Crystal record: Pu2Zn3Ga (R-3m)

Pu2Zn3Ga was modelled from PuAl2 (Fd-3m) by replacing Al by In, then replacing In by Zn, then replacing 25% of the Zn by Ga in an ordered pattern.

How was it computed?
The geometry is from PBEsol (VASP, 450 eV cutoff) under symmetry constraints. Single-point runs followed with the hybrid HSE06 (our DFT code).

Computing times, on virtual CPUs of a shared AMD EPYC server
Method | k-points | One run
PBEsol (VASP) | 8×8×8 | not given
TM (VASP) | 8×8×8 | not given
r2SCAN (our DFT code) | 8×8×8 | 1.8 min on 1 CPU
HSE06 (our DFT code) | 7×7×7 | 2.1 min on 16 CPUs
One run is the wall time to compute the 6-atom cell from scratch, at fixed geometry with those k-points, plus any analysis of its bands, orbitals and charges, which differs between methods.

In compounds of U, Np and Pu the orbital moment opposes the spin and is usually the larger, so a spin moment doesn't compare with a measured moment. Several 5f metals to which DFT gives moments, such as δ-Pu and UAl2, really have no magnetic order. Spin-orbit coupling is left out of the properties listed below, though it is strong in a 5f shell. Spin-orbit coupling splits 5f bands by about 1 eV, so the gaps, masses and densities of states of a method without it are rough. Energies that count from Pu use its fcc form with parallel spins, and not the stable α phase. PBEsol: Without a Hubbard U, the 5f levels lie too near the Fermi level, and PBEsol's volumes for magnetic 5f compounds are typically 4 to 5% below the measured ones. HSE06: A partly filled 5f shell can settle in one of several states, which need not be the lowest, nor the same in every cell. HSE06 tends to make a metal's bands too wide and its moments too large, so a GGA is often nearer to measurement. The density of states is a broadened average over interpolated bands, and can be 20% or more from the value at the Fermi level itself. Bulk Pu2Zn3Ga was computed with parallel spins. At its relaxed geometry under PBEsol, one antiparallel start ends about 210 meV per magnetic atom higher, and no other order was tried.

What does the calculation predict?
Property | Method and value
Formation energy (eV/atom) | PBEsol gives −0.329
Spin moment per atom (μB) | PBEsol gives 1.79, HSE06 gives 1.84
Volume per atom (Å³) | PBEsol gives 17.83
Density of states within 0.4 eV of E_F (states/eV per atom) | PBEsol gives 1.63, HSE06 gives 0.69

It has no band gap in PBEsol, and the states at the Fermi level are mainly Pu f. It has none in HSE06 either. The machine-learned potential PET-OMat-S disagrees on the volume per atom, giving 19.16 Å³.

What is known of its stability?
At 0 K, the machine-learned potential PET-OMat-S finds almost no stiffness against one strain. Its PBEsol energy of mixing from PuZn2 and PuGa2 in the Fd-3m structure is −24 meV/atom.

Where are the atoms?
The crystal is trigonal (R-3m). Its primitive cell in fractional coordinates:
a, b, c = 5.258, 5.402, 5.258 Å; α, β, γ = 60.87°, 60°, 60.87°
Ga 0.125 0.625 0.125
Zn 0.125 0.125 0.625
Zn 0.625 0.125 0.125
Zn 0.125 0.125 0.125
Pu 0.7552 0.7344 0.7552
Pu 0.4948 0.5156 0.4948